Relaxed structures: PtGeS2Se

The amount of P in PtGeS2Se was varied, by putting it in place of one S atom (2-fold site) in cells of 50, 30 and 20 atoms. In each cell the atoms and the lattice relaxed.

PtGeS2Se (C2/m), relaxed in LDA (GPAW):
{"group": "C2/m", "cell": {"a": 14.124, "b": 3.509, "c": 9.1, "beta": 109.33}, "sites": [["Ge", "4i", 0.08, 0.5, 0.8148], ["Pt", "4i", 0.1242, 0, 0.487], ["S", "4i", 0.1303, 0, 0.976], ["S", "4i", 0.174, 0.5, 0.6582], ["Se", "4i", 0.0984, 0.5, 0.2957]]}

P substituting for S (2-fold site) in PtGeS2Se (C2/m), 5% P, spin-polarized, relaxed in r2SCAN+rVV10 (our DFT code):
50
Lattice="-2.9532 0 8.9474 7.2132 -8.8275 -0.1778 7.2132 8.8275 -0.1778" pbc="T T T"
S 12.467 -0.007 0.005
S 5.274 -5.294 0.183
S 5.348 -1.766 0.174
S 5.274 1.763 0.183
S 5.254 5.304 0.182
Ge 5.487 -7.061 1.555
Ge 5.504 -3.535 1.561
Ge 5.504 0.004 1.561
Ge 5.487 3.53 1.555
Ge 5.513 7.062 1.56
Se 7.69 -7.06 2.481
Se 7.697 -3.533 2.502
Se 7.697 0.002 2.502
Se 7.69 3.529 2.481
Se 7.714 7.062 2.472
S 10.928 1.767 2.75
S 10.955 -1.766 2.756
S 3.728 -3.523 2.93
S 3.728 -0.008 2.93
S 3.715 3.529 2.928
Pt 7.536 5.298 4.144
Pt 7.522 -5.301 4.16
Pt 7.522 -1.766 4.167
Pt 11.15 0.002 4.249
Pt 7.522 1.77 4.16
Pt 0.323 -0.002 4.322
Pt 3.947 -5.295 4.425
Pt 3.955 -1.766 4.438
Pt 3.947 1.764 4.425
Pt 3.937 5.294 4.427
S 7.746 3.542 5.649
S 7.739 -3.536 5.664
S 7.739 0.005 5.664
S 0.542 -1.766 5.821
S 0.533 1.754 5.827
Se 3.77 -7.06 6.093
Se 3.786 -3.537 6.1
Se 3.786 0.006 6.1
Se 3.77 3.529 6.093
Se 3.774 7.062 6.093
Ge 5.971 -7.076 7.02
Ge 5.971 3.545 7.02
Ge 5.976 7.062 7.012
Ge 5.978 -3.522 7.074
Ge 5.978 -0.009 7.074
S 6.196 -5.333 8.394
S 6.196 1.802 8.394
S 6.191 5.308 8.392
P 6.194 -1.766 8.574
S -1.022 -0.012 8.57

P substituting for S (2-fold site) in PtGeS2Se (C2/m), 5% P, spin-polarized, relaxed in rVV10 (our DFT code):
50
Lattice="-2.951 0 8.9172 7.3186 -8.9977 -0.1406 7.3186 8.9977 -0.1406" pbc="T T T"
S 12.644 -0.009 -0.023
S 5.349 -5.398 0.117
S 5.422 -1.8 0.107
S 5.349 1.798 0.117
S 5.325 5.408 0.118
Ge 5.569 -7.198 1.52
Ge 5.581 -3.605 1.524
Ge 5.581 0.006 1.524
Ge 5.569 3.599 1.52
Ge 5.6 7.198 1.525
Se 7.831 -7.198 2.474
Se 7.83 -3.599 2.494
Se 7.83 0 2.494
Se 7.831 3.599 2.474
Se 7.857 7.198 2.467
S 11.11 -1.8 2.793
S 11.079 1.801 2.786
S 3.77 -3.591 2.93
S 3.77 -0.008 2.93
S 3.76 3.598 2.926
Pt 7.666 -5.404 4.181
Pt 7.665 -1.8 4.19
Pt 7.666 1.805 4.181
Pt 7.683 5.4 4.167
Pt 0.365 -0.002 4.308
Pt 11.323 0.002 4.307
Pt 4.014 -5.397 4.446
Pt 4.014 1.798 4.446
Pt 4.005 5.396 4.448
Pt 4.023 -1.8 4.459
S 7.905 -3.606 5.708
S 7.905 0.007 5.708
S 7.913 3.609 5.693
S 0.606 -1.8 5.83
S 0.595 1.789 5.834
Se 3.843 -7.196 6.143
Se 3.863 -3.606 6.15
Se 3.863 0.007 6.15
Se 3.843 3.597 6.143
Se 3.848 7.198 6.143
Ge 6.101 -7.21 7.098
Ge 6.101 3.611 7.098
Ge 6.108 7.198 7.091
Ge 6.113 -3.581 7.164
Ge 6.113 -0.018 7.164
S 6.335 -5.435 8.501
S 6.335 1.836 8.501
S 6.331 5.41 8.498
S -0.988 -0.011 8.639
P 6.348 -1.8 8.694

P substituting for S (2-fold site) in PtGeS2Se (C2/m), 8.33% P, spin-polarized, relaxed in r2SCAN+rVV10 (our DFT code):
30
Lattice="7.1945 -5.3025 -0.1665 7.1945 5.3025 -0.1665 -2.9332 0 8.9425" pbc="T T T"
S 12.441 -0.008 0.022
S 5.332 -1.767 0.173
S 5.246 1.775 0.189
Ge 5.48 -3.538 1.561
Ge 5.48 0.003 1.561
Ge 5.498 3.535 1.57
Se 7.674 -3.539 2.498
Se 7.674 0.004 2.498
Se 7.696 3.535 2.496
S 10.918 -1.767 2.77
S 10.905 1.775 2.767
S 3.71 -0.008 2.934
Pt 7.503 -1.767 4.163
Pt 7.518 1.77 4.165
Pt 0.324 -0.002 4.332
Pt 11.136 0.002 4.262
Pt 3.941 -1.767 4.439
Pt 3.941 1.766 4.428
S 7.729 -0.001 5.662
S 0.551 -1.767 5.827
S 0.535 1.769 5.828
Se 3.777 -3.54 6.101
Se 3.777 0.005 6.101
Se 3.772 3.535 6.09
Ge 5.968 3.535 7.025
Ge 5.97 -3.52 7.074
Ge 5.97 -0.015 7.074
S 6.185 1.79 8.398
P 6.193 -1.767 8.574
S -1.01 -0.023 8.564

P substituting for S (2-fold site) in PtGeS2Se (C2/m), 8.33% P, spin-polarized, relaxed in rVV10 (our DFT code):
30
Lattice="7.3011 -5.4042 -0.1304 7.3011 5.4042 -0.1304 -2.9324 0 8.9189" pbc="T T T"
S 12.618 -0.009 -0.008
S 5.409 -1.801 0.106
S 5.317 1.81 0.123
Ge 5.556 -3.607 1.524
Ge 5.556 0.004 1.524
Ge 5.586 3.603 1.533
Se 7.807 -3.605 2.493
Se 7.807 0.002 2.493
Se 7.839 3.603 2.49
S 11.076 -1.801 2.806
S 11.053 1.809 2.805
S 3.752 -0.008 2.935
Pt 7.644 -1.801 4.188
Pt 7.662 1.804 4.188
Pt 0.361 -0.002 4.319
Pt 11.313 0.002 4.321
Pt 4.014 -1.801 4.463
Pt 4.012 1.799 4.451
S 7.896 0.001 5.709
S 0.611 -1.801 5.836
S 0.595 1.801 5.84
Se 3.848 3.603 6.141
Se 3.856 -3.609 6.153
Se 3.856 0.006 6.153
Ge 6.099 3.603 7.107
Ge 6.105 -3.579 7.167
Ge 6.105 -0.024 7.167
S 6.325 1.826 8.507
S -0.976 -0.024 8.638
P 6.347 -1.801 8.698

P substituting for S (2-fold site) in PtGeS2Se (C2/m), 12.5% P, spin-polarized, relaxed in r2SCAN+rVV10 (our DFT code):
20
Lattice="0.0072 -7.0833 0.0082 7.1783 -1.7845 -0.141 4.2719 1.7518 8.7858" pbc="T T T"
S 5.31 -5.328 0.2
S 5.231 -1.801 0.202
Ge 5.472 -7.11 1.582
Ge 5.497 -3.557 1.587
Se 7.668 -7.103 2.519
Se 7.689 -3.557 2.518
S 3.728 -3.566 2.962
S 3.701 -0.015 2.952
Pt 7.497 -5.328 4.18
Pt 7.513 -1.786 4.181
Pt 3.944 -1.788 4.449
Pt 3.954 -5.331 4.457
S 7.727 -7.095 5.678
S 7.735 -3.556 5.675
Se 3.786 -3.557 6.114
Se 3.773 -0.016 6.111
Ge 5.979 -3.532 7.087
Ge 5.966 -0.033 7.085
S 6.19 -5.322 8.41
P 6.214 -1.781 8.58

P substituting for S (2-fold site) in PtGeS2Se (C2/m), 12.5% P, spin-polarized, relaxed in rVV10 (our DFT code):
20
Lattice="0.0391 -7.2201 0.0181 7.2968 -1.851 -0.0873 4.3926 1.7543 8.7928" pbc="T T T"
S 5.408 -5.47 0.149
S 5.304 -1.877 0.145
Ge 5.579 -7.285 1.563
Ge 5.595 -3.663 1.562
Se 7.837 -7.264 2.523
Se 7.846 -3.651 2.518
S 3.797 -3.678 2.981
S 3.748 -0.059 2.967
Pt 7.669 -5.454 4.21
Pt 7.679 -1.843 4.208
Pt 4.063 -5.474 4.499
Pt 4.038 -1.862 4.487
S 7.944 -7.249 5.733
S 7.938 -3.648 5.725
Se 3.904 -3.665 6.183
Se 3.873 -0.054 6.175
Ge 6.154 -3.619 7.189
Ge 6.123 -0.066 7.181
S 6.379 -5.449 8.531
P 6.408 -1.837 8.707
